CsSr2V3O10 (P4/mmm)

The starting structure is that of CsBa2Nb3O10 (P4/mmm), with Nb replaced by V, and Ba replaced by Sr.

VASP relaxed the atoms and the lattice in PBE+U, with PBE PAW potentials (O, V_pv, Sr_sv, Cs_sv), a 520 eV cutoff, Gaussian smearing of 0.05 eV, U = 3.25 eV on V d and 6×6×2 k-points along the computed cell's own vectors. r2SCAN was run once at that geometry, with no U, from the same starting spins. The spins are collinear and spin–orbit coupling is left out, so no moment has an orbital part. An atom's moment is the part within a sphere round it, so the atoms' moments needn't add up to the cell's.

Computing times, on virtual CPUs of a shared server
Method | k-points | Work | Runs | Total CPU time
PBE+U (VASP) | 6×6×2 | 1 cell of 16 atoms, relaxed | 5 | 94 min
r2SCAN (VASP) | 6×6×2 | 1 cell of 16 atoms, fixed geometry | 1 | 90 min
A total includes any relaxation, mostly from another method's geometry, and further runs for band edges, spin states, other properties or references, whose cells and meshes can differ.

A machine-learned potential finds that the relaxed structure, once disturbed, distorts and gains about 10 meV per atom or more. The PBE+U formation energy is against the pure elements, each relaxed by the same method but with no U on V. It includes the fitted corrections of Wang et al. (2021) that the Materials Project uses: −0.687 eV for each O and −1.700 eV for each V. In a test on known compounds, such values lay typically 0.05 eV per atom from measured enthalpies, and over 0.18 in one case of ten. It doesn't show whether the crystal is stable against other compounds.

The crystal is tetragonal (P4/mmm). Its 16-atom cell in fractional coordinates:
a, b, c = 3.78, 3.78, 15.307 Å; α, β, γ = 90°, 90°, 90°
O 0 0 0.3937
O 0.5 0 0.261
O 0.5 0 0.739
O 0 0.5 0.739
O 0 0 0.1222
O 0 0.5 0.261
O 0 0 0.6063
O 0 0 0.8778
O 0 0.5 0
O 0.5 0 0
V 0 0 0.2851
V 0 0 0.7149
V 0 0 0
Sr 0.5 0.5 0.8596
Sr 0.5 0.5 0.1404
Cs 0.5 0.5 0.5

Spin moments in μB, in the same order of atoms:
PBE+U: 0.00 0.00 0.00 0.00 0.00 0.00 0.00 0.00 0.00 0.00 0.00 0.00 0.00 0.00 0.00 0.00
r2SCAN: 0.00 0.00 0.00 0.00 0.00 0.00 0.00 0.00 0.00 0.00 0.00 0.00 0.00 0.00 0.00 0.00

Net spin moment of the 16-atom cell: PBE+U gives 0.00 μB, r2SCAN gives 0.00 μB
Formation energy: PBE+U gives −2.663 eV/atom
Volume: PBE+U gives 13.67 Å³ per atom

In PBE+U the state given has no atom with a moment of 0.1 μB or more, and a gap at the computed k-points. Its spins started with sizes of 3 μB on V. The crystal was first relaxed from a start with parallel spins, and two other patterns of signs were then tried at that geometry. Both ended with much the same moments as the first. An order that wasn't tried may lie lower. The relaxation kept the symmetry of the atoms and their starting spins. Any distortions of under 0.02 Å were then averaged out.